Relaxed structures: CsLiMgS2

In CsLiMgS2, one S atom in 12 (5-fold site) was replaced by P, Br or Te. All runs used one cell of 30 atoms, in which the atoms and the lattice relaxed.

CsLiMgS2 (C2/m), relaxed in r2SCAN (our DFT code):
{"group": "C2/m", "cell": {"a": 13.384, "b": 4.138, "c": 10.426, "beta": 119.34}, "sites": [["Cs", "4i", 0.1663, 0, 0.131], ["Li", "4i", 0.1577, 0.5, 0.4422], ["Mg", "4i", 0.0292, 0, 0.6667], ["S", "4i", 0.0317, 0.5, 0.7972], ["S", "4i", 0.1593, 0, 0.5636]]}

CsLiMgS2 (C2/m), relaxed in PBEsol (our DFT code):
{"group": "C2/m", "cell": {"a": 13.272, "b": 4.112, "c": 10.293, "beta": 119.68}, "sites": [["Cs", "4i", 0.1661, 0, 0.1325], ["Li", "4i", 0.1567, 0.5, 0.4404], ["Mg", "4i", 0.0305, 0, 0.6694], ["S", "4i", 0.0329, 0.5, 0.8024], ["S", "4i", 0.1607, 0, 0.5647]]}

CsLiMgS2 (C2/m), relaxed in r2SCAN+rVV10 (our DFT code):
{"group": "C2/m", "cell": {"a": 13.304, "b": 4.116, "c": 10.349, "beta": 119.42}, "sites": [["Cs", "4i", 0.166, 0, 0.1301], ["Li", "4i", 0.1576, 0.5, 0.4413], ["Mg", "4i", 0.0297, 0, 0.6678], ["S", "4i", 0.0322, 0.5, 0.7997], ["S", "4i", 0.1598, 0, 0.5641]]}

CsLiMgS2 (C2/m), relaxed in mBEEF (VASP):
{"group": "C2/m", "cell": {"a": 13.38, "b": 4.137, "c": 10.49, "beta": 119.03}, "sites": [["Cs", "4i", 0.1676, 0, 0.1323], ["Li", "4i", 0.1568, 0.5, 0.4409], ["Mg", "4i", 0.0284, 0, 0.6638], ["S", "4i", 0.0309, 0.5, 0.7925], ["S", "4i", 0.1586, 0, 0.5614]]}

P substituting for S (5-fold site) in CsLiMgS2 (C2/m), 1 in 12, spin-polarized, relaxed in r2SCAN (our DFT code):
30
Lattice="-6.7526 -6.178 -0.0052 -6.7526 6.178 -0.0052 5.1689 0 -9.1296" pbc="T T T"
Cs -6.75 -0.021 -7.956
Cs 0.002 2.081 -7.95
Cs -0.017 -2.059 -7.948
S -3.069 -4.107 -7.29
S -3.069 -0.011 -7.29
S -3.048 4.119 -7.259
Mg 3.055 0.012 -6.086
Mg -3.698 2.047 -6.092
Mg -3.732 -2.059 -6.047
Li -1.652 -4.138 -5.241
Li -1.652 0.02 -5.241
S 0.786 0.005 -5.162
S -5.967 2.054 -5.167
S -6.039 -2.059 -5.144
Li -1.751 4.119 -5.081
Li -6.622 -4.131 -4.036
Li -6.622 0.012 -4.036
S -9.106 0.063 -4.001
S -2.353 1.996 -3.996
Li -6.559 4.119 -4.028
P -2.342 -2.059 -3.875
Mg -11.384 0.019 -3.06
Mg -4.631 2.041 -3.055
Mg -4.709 -2.059 -3.01
S -5.214 4.119 -1.865
S -5.343 -4.139 -1.844
S -5.343 0.021 -1.844
Cs -8.336 -2.059 -1.209
Cs -1.563 0.008 -1.142
Cs -8.316 2.051 -1.147

P substituting for S (5-fold site) in CsLiMgS2 (C2/m), 1 in 12, spin-polarized, relaxed in PBEsol (our DFT code):
30
Lattice="-6.7002 -6.1304 0.0044 -6.7002 6.1304 0.0044 5.1417 0 -8.9946" pbc="T T T"
Cs -0.022 -2.043 -7.81
Cs -6.695 -0.022 -7.809
Cs 0.005 2.066 -7.814
S -3.027 -4.074 -7.223
S -3.027 -0.013 -7.223
S -2.999 4.087 -7.186
Mg -3.698 -2.043 -5.964
Mg 3.037 0.014 -6.021
Mg -3.663 2.029 -6.016
Li -1.637 -4.099 -5.174
Li -1.637 0.012 -5.174
S -5.999 -2.043 -5.064
S 0.777 0.004 -5.091
S -5.924 2.039 -5.087
Li -1.736 4.087 -5.014
Li -6.562 -4.099 -3.947
Li -6.562 0.012 -3.947
S -9.018 0.071 -3.917
S -2.318 1.973 -3.921
Li -6.499 4.087 -3.937
P -2.305 -2.043 -3.805
Mg -11.287 0.023 -2.972
Mg -4.587 2.021 -2.976
Mg -4.659 -2.043 -2.935
S -5.316 -4.107 -1.759
S -5.316 0.02 -1.759
S -5.171 4.087 -1.78
Cs -8.261 -2.043 -1.194
Cs -1.536 0.003 -1.137
Cs -8.237 2.041 -1.132

P substituting for S (5-fold site) in CsLiMgS2 (C2/m), 1 in 12, spin-polarized, relaxed in r2SCAN+rVV10 (our DFT code):
30
Lattice="-6.7132 -6.1415 -0.0039 -6.7132 6.1415 -0.0039 5.1405 0 -9.062" pbc="T T T"
Cs -0.012 -2.047 -7.897
Cs -6.71 -0.021 -7.902
Cs 0.003 2.068 -7.898
S -3.045 -4.082 -7.259
S -3.045 -0.012 -7.259
S -3.021 4.094 -7.225
Mg 3.039 0.013 -6.052
Mg -3.674 2.034 -6.056
Mg -3.711 -2.047 -6.012
Li -1.64 -4.109 -5.211
Li -1.64 0.015 -5.211
S -6.008 -2.047 -5.108
S 0.78 0.005 -5.127
S -5.933 2.042 -5.131
Li -1.74 4.094 -5.047
Li -6.586 -4.108 -3.996
Li -6.586 0.014 -3.996
S -9.048 0.067 -3.965
S -2.334 1.981 -3.961
Li -6.519 4.094 -3.988
P -2.324 -2.047 -3.844
Mg -4.681 -2.047 -2.977
Mg -11.316 0.02 -3.024
Mg -4.602 2.028 -3.02
S -5.318 -4.115 -1.806
S -5.318 0.02 -1.806
S -5.188 4.094 -1.826
Cs -8.287 -2.047 -1.191
Cs -1.556 0.008 -1.125
Cs -8.27 2.039 -1.129

Br substituting for S (5-fold site) in CsLiMgS2 (C2/m), 1 in 12, relaxed in r2SCAN (our DFT code):
30
Lattice="-6.7269 -6.2481 -0.0158 -6.7269 6.2481 -0.0158 5.1349 0 -9.1504" pbc="T T T"
Cs 0.031 -2.083 -8.01
Cs -6.708 -0.004 -8.035
Cs 0.019 2.086 -8.019
S -3.01 -4.171 -7.255
S -3.01 0.005 -7.255
S -3.036 4.165 -7.269
Mg -3.835 -2.083 -6.313
Mg 3.044 -0.013 -6.088
Mg -3.683 2.096 -6.104
S -5.978 -2.083 -5.164
S 0.762 0.008 -5.17
Li -1.659 0.126 -5.229
Li -8.386 1.957 -5.245
S -5.965 2.075 -5.185
Li -1.747 4.165 -5.088
Li -6.608 -4.184 -4.06
Li -6.608 0.019 -4.06
Li -6.34 4.165 -4.125
S -9.078 0.022 -4.001
S -2.351 2.06 -3.985
Br -2.343 -2.083 -3.944
Mg -11.352 0.016 -3.068
Mg -4.625 2.066 -3.052
Mg -4.863 -2.083 -2.986
S -5.296 -4.179 -1.874
S -5.296 0.013 -1.874
S -5.301 4.165 -1.928
Cs -8.388 -2.083 -1.178
Cs -1.586 0.046 -1.084
Cs -8.313 2.037 -1.1

Br substituting for S (5-fold site) in CsLiMgS2 (C2/m), 1 in 12, relaxed in PBEsol (our DFT code):
30
Lattice="-6.669 -6.2121 -0.003 -6.669 6.2121 -0.003 5.1078 0 -9.006" pbc="T T T"
Cs 0.041 -2.071 -7.863
Cs -6.639 -0.007 -7.875
Cs 0.03 2.078 -7.872
S -2.962 -4.149 -7.179
S -2.962 0.008 -7.179
S -2.983 4.141 -7.189
Mg -3.788 -2.071 -6.226
Mg 3.028 -0.014 -6.015
Mg -3.641 2.085 -6.018
Li -8.313 1.949 -5.152
S -5.928 -2.071 -5.078
S 0.754 0.009 -5.097
Li -1.644 0.122 -5.149
S -5.915 2.062 -5.1
Li -1.725 4.141 -5.01
Li -6.538 -4.16 -3.967
Li -6.538 0.018 -3.967
Li -6.28 4.141 -4.036
Br -2.304 -2.071 -3.868
S -8.98 0.022 -3.903
S -2.311 2.049 -3.9
Mg -11.247 0.015 -2.97
Mg -4.578 2.055 -2.967
Mg -4.812 -2.071 -2.9
S -5.259 -4.158 -1.782
S -5.259 0.016 -1.782
S -5.266 4.141 -1.837
Cs -8.312 -2.071 -1.153
Cs -1.56 0.048 -1.073
Cs -8.229 2.023 -1.076

Br substituting for S (5-fold site) in CsLiMgS2 (C2/m), 1 in 12, relaxed in r2SCAN+rVV10 (our DFT code):
30
Lattice="-6.6836 -6.2129 -0.0154 -6.6836 6.2129 -0.0154 5.1022 0 -9.0766" pbc="T T T"
Cs 0.033 -2.071 -7.951
Cs -6.665 -0.005 -7.976
Cs 0.019 2.075 -7.961
S -2.982 -4.148 -7.219
S -2.982 0.006 -7.219
S -3.004 4.142 -7.23
Mg -3.806 -2.071 -6.272
Mg -3.658 2.084 -6.064
Mg 3.025 -0.013 -6.049
Li -1.649 0.122 -5.192
Li -8.333 1.949 -5.207
S -5.941 -2.071 -5.126
S 0.753 0.008 -5.133
S -5.931 2.063 -5.148
Li -1.732 4.142 -5.053
Li -6.312 4.142 -4.085
Li -6.566 -4.16 -4.02
S -9.016 0.022 -3.961
Li -6.566 0.018 -4.02
Br -2.322 -2.071 -3.909
S -2.332 2.049 -3.946
Mg -4.826 -2.071 -2.952
Mg -11.281 0.014 -3.031
Mg -4.597 2.057 -3.016
S -5.28 4.142 -1.889
S -5.269 -4.156 -1.836
S -5.269 0.014 -1.836
Cs -8.329 -2.071 -1.161
Cs -1.577 0.044 -1.074
Cs -8.261 2.027 -1.09

Te substituting for S (5-fold site) in CsLiMgS2 (C2/m), 1 in 12, relaxed in r2SCAN (our DFT code):
30
Lattice="-6.8119 -6.2513 -0.0075 -6.8119 6.2513 -0.0075 5.2113 0 -9.1536" pbc="T T T"
Cs -6.817 -0.019 -7.98
Cs -0.006 2.103 -7.973
Cs -0.049 -2.084 -7.942
S -3.112 -4.159 -7.304
S -3.112 -0.009 -7.304
S -3.088 4.168 -7.295
Mg -3.815 -2.084 -6.14
Mg 3.086 0.002 -6.111
Mg -3.726 2.082 -6.118
S -6.092 -2.084 -5.164
S 0.816 0.03 -5.193
Li -1.687 0.105 -5.216
Li -8.498 1.979 -5.223
S -5.995 2.054 -5.201
Li -1.781 4.168 -5.113
Li -6.691 -4.186 -4.066
Li -6.691 0.018 -4.066
Li -6.414 4.168 -4.098
S -9.187 -0.004 -4.031
S -2.376 2.088 -4.023
Te -2.292 -2.084 -3.825
Mg -11.472 0.038 -3.083
Mg -4.66 2.045 -3.076
Mg -4.88 -2.084 -2.979
S -5.43 -4.199 -1.854
S -5.43 0.031 -1.854
S -5.21 4.168 -1.903
Cs -8.439 -2.084 -1.233
Cs -1.568 0.108 -1.08
Cs -8.38 1.976 -1.088

Te substituting for S (5-fold site) in CsLiMgS2 (C2/m), 1 in 12, relaxed in PBEsol (our DFT code):
30
Lattice="-6.7539 -6.2101 0.0024 -6.7539 6.2101 0.0024 5.1802 0 -9.0175" pbc="T T T"
Cs -0.053 -2.07 -7.805
Cs -6.753 -0.022 -7.832
Cs 0.001 2.092 -7.834
S -3.066 -4.13 -7.231
S -3.066 -0.01 -7.231
S -3.036 4.14 -7.22
Mg -3.778 -2.07 -6.059
Mg 3.065 0.002 -6.043
Mg -3.689 2.068 -6.041
Li -1.67 -4.243 -5.152
Li -1.67 0.103 -5.152
S -6.047 -2.07 -5.083
S 0.803 0.03 -5.123
S -5.951 2.04 -5.12
Li -1.764 4.14 -5.043
Li -6.627 -4.158 -3.977
Li -6.627 0.018 -3.977
Li -6.341 4.14 -4.014
S -9.092 -0.001 -3.943
S -2.338 2.071 -3.946
Te -2.256 -2.07 -3.753
Mg -11.367 0.043 -2.995
Mg -4.613 2.027 -2.997
Mg -4.833 -2.07 -2.9
S -5.396 -4.171 -1.769
S -5.396 0.031 -1.769
S -5.168 4.14 -1.821
Cs -8.364 -2.07 -1.216
Cs -1.534 0.108 -1.073
Cs -8.288 1.962 -1.07

Te substituting for S (5-fold site) in CsLiMgS2 (C2/m), 1 in 12, relaxed in r2SCAN+rVV10 (our DFT code):
30
Lattice="-6.7669 -6.2169 -0.0059 -6.7669 6.2169 -0.0059 5.179 0 -9.0837" pbc="T T T"
Cs -0.042 -2.072 -7.893
Cs -6.773 -0.021 -7.924
Cs -0.006 2.093 -7.918
S -3.082 -4.135 -7.269
S -3.082 -0.01 -7.269
S -3.06 4.145 -7.259
Mg -3.789 -2.072 -6.102
Mg 3.068 0.003 -6.074
Mg -3.699 2.069 -6.08
Li -1.67 -4.248 -5.186
S 0.808 0.032 -5.158
Li -1.67 0.104 -5.186
S -5.958 2.04 -5.164
S -6.056 -2.072 -5.127
Li -1.765 4.145 -5.079
Li -6.371 4.145 -4.062
Li -6.65 -4.163 -4.024
S -9.122 -0.003 -3.991
Li -6.65 0.018 -4.024
S -2.355 2.076 -3.985
Te -2.273 -2.072 -3.794
Mg -11.396 0.039 -3.045
Mg -4.629 2.033 -3.039
Mg -4.847 -2.072 -2.944
S -5.187 4.145 -1.864
S -5.398 -4.175 -1.814
S -5.398 0.03 -1.814
Cs -8.383 -2.072 -1.21
Cs -1.561 0.106 -1.067
Cs -8.328 1.966 -1.073
